Crystal record: SrRu3Ga2 (P6/mmm)

SrRu3Ga2 was built from SrIr3Ga2 (P6/mmm) by replacing Ir by Ru.

Method
PBEsol: plane-wave DFT (our DFT code), gave the structure
HSE06: hybrid DFT (our DFT code), relaxed for itself
PET-OMat-S: machine-learned potential, relaxed for itself

Computing times, on virtual CPUs of a shared AMD EPYC server
Method | k-points | One run
PBEsol (our DFT code) | 8×8×9 | 47 s on 1 CPU
r2SCAN (our DFT code) | 8×8×9 | 44 s on 1 CPU
SCAN+rVV10 (VASP) | 8×8×9 | not given
HSE06 (our DFT code) | 7×7×7 | 36 s on 8 CPUs
PET-OMat-S | n/a | under 1 s on 1 CPU
PBEsol+DMFT (w2dynamics) | 12×12×12 | not given
One run is the wall time to compute the 6-atom cell from scratch, at fixed geometry with those k-points, plus any analysis of its bands, orbitals and charges, which differs between methods. DMFT's k-points and times are for primitive cells, which can have fewer atoms, and one run covers its bands and all the iterations of its loop.

A machine-learned potential finds that this structure, once disturbed, distorts and gains at least 16 meV per atom. HSE06 tends to make a metal's bands too wide and its moments too large, so a GGA is often nearer to measurement. The density of states is a broadened average over interpolated bands, and can be 20% or more from the value at the Fermi level itself. Bulk SrRu3Ga2 was computed with parallel spins. At its relaxed geometry under PBEsol, the lower of two antiparallel starts ends within 15 meV per magnetic atom, so the true order is left open.

Properties
Property | Method and value
Formation energy (eV/atom) | PBEsol gives −0.076, PET-OMat-S gives −0.094
Spin moment per atom (μB) | PBEsol gives 0.35, HSE06 gives 0.60
Volume per atom (Å³) | PBEsol gives 17.32, PET-OMat-S gives 18.02
Bulk modulus (GPa) | PBEsol gives 144, PET-OMat-S gives 127
Density of states at E_F (states/eV per atom) | PBEsol gives 1.02, HSE06 gives 0.53
Shear modulus (GPa) | PBEsol gives 56, PET-OMat-S gives 46

It has no band gap in PBEsol, and the states at the Fermi level are mainly Ru d. It has none in HSE06 either. All-electron LDA in the program FLEUR disagrees on the density of states at E_F, giving 1.63 states/eV per atom. Dynamical mean-field theory (PBEsol+DMFT in w2dynamics; U = 4.7 eV and J = 0.62 eV on Ru d) describes the paramagnet at 600 K. Such results depend on U and J. The paramagnet is a Fermi liquid. It has a mass enhancement of 1.5 and no large unscreened d moment.

Stability
At 0 K, PBEsol finds it unstable, with imaginary vibration at the zone centre (down to 96i cm⁻¹), though r2SCAN in our DFT code finds no imaginary vibration at the zone centre.

Structure
Hexagonal, P6/mmm (No. 191), with a = 5.450 Å, c = 4.039 Å
Ga 2c (1/3, 2/3, 0)
Sr 1a (0, 0, 0)
Ru 3g (0, 1/2, 1/2)